Relaxed structures: NiAgCu2

In NiAgCu2, every Cu atom was replaced by Ru, Rh or In. Each began in the structure of NiAgCu2, and the atoms and the lattice relaxed within its symmetry.

NiAgRh2 (I4/mmm), held on the lattice of NiAgCu2, spin-polarized, relaxed in PBEsol:
{"group": "I4/mmm", "cell": {"a": 3.725, "c": 7.142}, "sites": [["Ag", "2a", 0, 0, 0], ["Ni", "2b", 0, 0, 0.5], ["Rh", "4d", 0, 0.5, 0.25]]}
